Relaxed structures: Ga2Al6As5Sb3

One point defect at a time was put into Ga2Al6As5Sb3: Sb-on-As antisite (site 3 of 5); Sb-on-As antisite (site 4 of 5); As interstitial. The perfect cell has 48 atoms. Its lattice was held, and the atoms relaxed.

A neutral Sb-on-As antisite (site 3 of 5) in Ga2Al6As5Sb3 (Cm), 48-atom cell, relaxed in r2SCAN (VASP):
48
Lattice="-6.2149 3.5882 0 -6.2149 -3.5882 0 2.0716 1.1961 27.1355" pbc="T T T"
Sb -6.216 -1.194 0.827
Sb -2.073 -1.197 0.827
Sb -4.142 2.39 0.827
Al -6.217 -1.194 3.485
Al -2.069 -1.195 3.485
Al -4.142 2.389 3.485
As -4.144 -2.392 4.215
As -6.215 1.197 4.233
As -2.071 1.196 4.233
Ga -4.143 -2.392 6.661
Ga -6.215 1.196 6.687
Ga -2.072 1.197 6.687
Sb -8.294 0.005 7.654
Sb -4.143 -0.009 7.654
Sb 0.008 0.004 7.653
Al -8.291 0.004 10.311
Al -4.143 -0.006 10.311
Al 0.006 0.004 10.311
As -6.229 -1.187 11.064
As -2.056 -1.187 11.064
As -4.143 2.375 11.064
Al -6.32 -1.135 13.523
Al -1.966 -1.135 13.523
Al -4.143 2.271 13.523
As -6.215 1.196 14.34
As -2.071 1.196 14.34
Sb -4.143 -2.392 14.363
Al -6.215 1.196 16.808
Al -2.072 1.196 16.808
Al -4.143 -2.392 16.985
Sb -8.255 -0.019 17.874
Sb -4.143 0.037 17.874
Sb -0.032 -0.018 17.874
Al -8.274 -0.008 20.532
Al -4.144 0.015 20.532
Al -0.014 -0.008 20.533
As -6.207 -1.201 21.278
As -2.081 -1.201 21.277
As -4.144 2.402 21.278
Ga -6.212 -1.198 23.739
Ga -2.076 -1.199 23.738
Ga -4.143 2.396 23.739
As -4.144 -2.392 24.515
As -6.216 1.196 24.503
As -2.072 1.195 24.503
Al -4.143 -2.392 26.961
Al -6.216 1.196 26.952
Al -2.072 1.195 26.952

A neutral Sb-on-As antisite (site 3 of 5) in Ga2Al6As5Sb3 (Cm), 48-atom cell, relaxed in PBEsol (VASP) (doubtful: it relaxed to a cell whose proportions differ from the given one's by over 8%):
48
Lattice="-6.2098 3.5852 0 -6.2098 -3.5852 0 2.0699 1.1951 27.1073" pbc="T T T"
Sb -6.211 -1.192 0.829
Sb -2.071 -1.196 0.83
Sb -4.138 2.388 0.829
Al -6.213 -1.193 3.482
Al -2.068 -1.194 3.483
Al -4.139 2.387 3.482
As -4.14 -2.391 4.212
As -6.21 1.196 4.231
As -2.069 1.195 4.231
Ga -4.14 -2.39 6.654
Ga -6.209 1.195 6.679
Ga -2.07 1.195 6.679
Sb -8.287 0.005 7.643
Sb -4.14 -0.009 7.643
Sb 0.008 0.004 7.644
Al -8.285 0.004 10.297
Al -4.139 -0.007 10.297
Al 0.006 0.004 10.297
As -6.224 -1.186 11.049
As -2.055 -1.187 11.049
As -4.139 2.374 11.049
Al -6.314 -1.135 13.509
Al -1.966 -1.135 13.508
Al -4.14 2.27 13.509
Sb -4.14 -2.39 14.349
As -6.21 1.195 14.325
As -2.07 1.195 14.325
Al -6.21 1.195 16.793
Al -2.07 1.195 16.793
Al -4.14 -2.39 16.97
Sb -8.247 -0.019 17.86
Sb -4.14 0.038 17.86
Sb -0.034 -0.019 17.86
Al -8.266 -0.008 20.513
Al -4.14 0.016 20.513
Al -0.014 -0.008 20.513
As -6.201 -1.201 21.257
As -2.08 -1.201 21.256
As -4.14 2.401 21.257
Ga -6.206 -1.197 23.715
Ga -2.074 -1.197 23.713
Ga -4.14 2.395 23.715
As -4.14 -2.39 24.485
As -6.21 1.195 24.471
As -2.07 1.195 24.471
Al -4.139 -2.39 26.933
Al -6.211 1.196 26.923
Al -2.07 1.194 26.923

A neutral Sb-on-As antisite (site 4 of 5) in Ga2Al6As5Sb3 (Cm), 48-atom cell, relaxed in r2SCAN (VASP):
48
Lattice="-6.2149 3.5882 0 -6.2149 -3.5882 0 2.0716 1.1961 27.1355" pbc="T T T"
Sb -6.224 -1.201 0.858
Sb -2.072 -1.186 0.859
Sb -4.134 2.387 0.859
Al -6.217 -1.197 3.516
Al -2.072 -1.194 3.517
Al -4.141 2.391 3.517
As -4.143 -2.392 4.256
As -6.215 1.196 4.256
As -2.072 1.196 4.263
Ga -4.143 -2.391 6.707
Ga -6.214 1.196 6.707
Ga -2.071 1.196 6.712
Sb -8.287 0.002 7.686
Sb -4.143 0 7.687
Sb -6.213 3.587 7.686
Al -8.288 0.001 10.345
Al -4.143 0 10.345
Al -6.215 3.586 10.345
As -6.215 -1.196 11.093
As -2.072 -1.196 11.103
As -4.143 2.392 11.103
Al -6.216 -1.196 13.55
Al -2.072 -1.196 13.564
Al -4.144 2.392 13.564
As -4.149 -2.389 14.312
As -6.215 1.189 14.312
As -2.067 1.199 14.312
Al -4.151 -2.389 16.767
Al -6.216 1.188 16.767
Al -2.065 1.2 16.767
Sb -8.301 0.008 17.778
Sb -4.13 0.008 17.778
Sb -6.215 3.572 17.778
Al -8.407 0.069 20.434
Al -4.024 0.069 20.434
Al -6.215 3.45 20.434
Sb -6.215 -1.196 21.225
As -2.072 -1.196 21.26
As -4.143 2.392 21.26
Ga -2.071 -1.195 23.741
Ga -4.142 2.392 23.741
Ga -6.214 -1.196 23.829
As -10.345 1.189 24.539
As -6.214 1.211 24.539
As -2.083 1.189 24.539
Al -10.346 1.189 26.987
Al -6.215 1.211 26.987
Al -2.084 1.189 26.987

A neutral Sb-on-As antisite (site 4 of 5) in Ga2Al6As5Sb3 (Cm), 48-atom cell, relaxed in PBEsol (VASP) (doubtful: it relaxed to a cell whose proportions differ from the given one's by over 8%):
48
Lattice="-6.2098 3.5852 0 -6.2098 -3.5852 0 2.0699 1.1951 27.1073" pbc="T T T"
Sb -6.22 -1.201 0.862
Sb -2.07 -1.183 0.862
Sb -4.13 2.384 0.862
Al -6.212 -1.197 3.515
Al -2.07 -1.192 3.516
Al -4.137 2.389 3.516
As -4.14 -2.39 4.255
As -6.21 1.195 4.255
As -2.07 1.195 4.264
Ga -4.14 -2.39 6.702
Ga -6.21 1.194 6.702
Ga -2.069 1.196 6.71
Sb -8.281 0.002 7.678
Sb -4.14 0 7.678
Sb -6.208 3.583 7.678
Al -8.281 0.002 10.332
Al -4.139 0.001 10.332
Al -6.209 3.583 10.332
As -6.21 -1.195 11.075
As -2.07 -1.194 11.088
As -4.139 2.39 11.088
Al -6.21 -1.195 13.533
Al -2.07 -1.195 13.55
Al -4.14 2.39 13.55
As -4.146 -2.387 14.292
As -6.21 1.188 14.292
As -2.064 1.198 14.293
Al -4.147 -2.386 16.749
Al -6.21 1.187 16.749
Al -2.063 1.199 16.749
Sb -8.294 0.008 17.762
Sb -4.126 0.008 17.762
Sb -6.21 3.569 17.762
Al -8.399 0.069 20.413
Al -4.021 0.069 20.413
Al -6.21 3.447 20.413
Sb -6.21 -1.195 21.204
As -2.07 -1.195 21.242
As -4.14 2.39 21.242
Ga -2.07 -1.195 23.717
Ga -4.14 2.39 23.717
Ga -6.21 -1.195 23.806
As -10.337 1.188 24.507
As -6.21 1.209 24.507
As -2.083 1.188 24.507
Al -10.336 1.187 26.958
Al -6.21 1.211 26.958
Al -2.084 1.187 26.958

A neutral As interstitial in Ga2Al6As5Sb3 (Cm), 48-atom cell, relaxed in r2SCAN (VASP):
49
Lattice="-6.2149 3.5882 0 -6.2149 -3.5882 0 2.0716 1.1961 27.1355" pbc="T T T"
Sb -6.214 -1.368 0.661
Sb -2.117 -1.184 0.767
Sb -4.098 2.403 0.768
As -6.215 0.809 3.021
Al -6.216 -1.535 3.371
Al -2.04 -1.178 3.47
Al -4.177 2.41 3.47
As -10.271 1.194 4.235
As -2.16 1.195 4.235
As -6.216 2.23 4.996
Ga -10.376 1.165 6.698
Ga -2.053 1.165 6.698
Ga -6.215 1.187 7.132
Sb -8.354 -0.053 7.784
Sb -4.075 -0.053 7.783
Sb 0.001 0.097 7.903
Al -8.309 0.015 10.446
Al -4.122 0.014 10.445
Al -0.001 0.081 10.529
As -2.062 -1.178 11.201
As -6.216 -1.125 11.225
As -4.154 2.409 11.199
Al -4.144 2.404 13.649
Al -6.215 -1.157 13.668
Al -2.07 -1.183 13.652
As -4.145 -2.378 14.38
As -6.214 1.224 14.409
As -2.069 1.212 14.383
Al -4.143 -2.392 16.825
Al -6.214 1.206 16.848
Al -2.072 1.2 16.829
Sb -8.287 0.002 17.829
Sb -4.141 -0.004 17.824
Sb -0.001 0.011 17.834
Al -8.284 -0.015 20.474
Al -4.141 -0.027 20.467
Al -6.218 3.576 20.477
As -6.216 -1.211 21.213
As -8.284 2.375 21.213
As -4.143 2.365 21.171
Ga -4.145 2.345 23.612
Ga -6.22 -1.221 23.668
Ga -8.28 2.365 23.669
As -10.358 1.133 24.365
As -6.204 1.175 24.425
As -2.083 1.176 24.422
Al -4.143 4.641 26.783
Al -6.172 1.191 26.867
Al -2.114 1.191 26.865

A neutral As interstitial in Ga2Al6As5Sb3 (Cm), 48-atom cell, relaxed in PBEsol (VASP) (doubtful: it relaxed to a cell whose proportions differ from the given one's by over 8%):
49
Lattice="-6.2098 3.5852 0 -6.2098 -3.5852 0 2.0699 1.1951 27.1073" pbc="T T T"
Sb -6.209 -1.359 0.688
Sb -2.124 -1.161 0.779
Sb -4.084 2.423 0.779
As -6.209 0.84 2.964
Al -6.209 -1.512 3.403
Al -2.039 -1.175 3.472
Al -4.171 2.409 3.472
As -10.26 1.191 4.24
As -2.16 1.192 4.239
As -6.211 2.285 4.998
Ga -10.371 1.13 6.692
Ga -2.047 1.131 6.691
Ga -6.209 1.141 7.092
Sb -8.348 -0.087 7.772
Sb -4.069 -0.087 7.771
Sb 0.001 0.054 7.891
Al -8.302 0.004 10.428
Al -4.119 0.004 10.427
Al -0.001 0.07 10.518
As -2.061 -1.188 11.182
As -6.21 -1.131 11.206
As -4.151 2.396 11.18
Al -2.068 -1.19 13.635
Al -4.142 2.394 13.632
Al -6.21 -1.162 13.652
As -4.143 -2.383 14.357
As -6.209 1.217 14.392
As -2.068 1.204 14.36
Al -10.351 1.192 16.804
Al -6.209 1.205 16.833
Al -2.072 1.198 16.808
Sb -8.282 0.001 17.813
Sb -4.138 -0.007 17.808
Sb -0.003 0.012 17.82
Al -4.138 -0.024 20.447
Al -8.276 -0.008 20.454
Al -6.214 3.58 20.458
As -4.14 2.369 21.146
As -6.211 -1.203 21.198
As -8.277 2.379 21.197
Ga -4.141 2.355 23.583
Ga -6.217 -1.208 23.651
Ga -8.274 2.376 23.651
As -10.35 1.145 24.335
As -6.196 1.188 24.397
As -2.085 1.188 24.395
Al -6.152 1.215 26.841
Al -2.126 1.215 26.84
Al -4.139 4.643 26.758
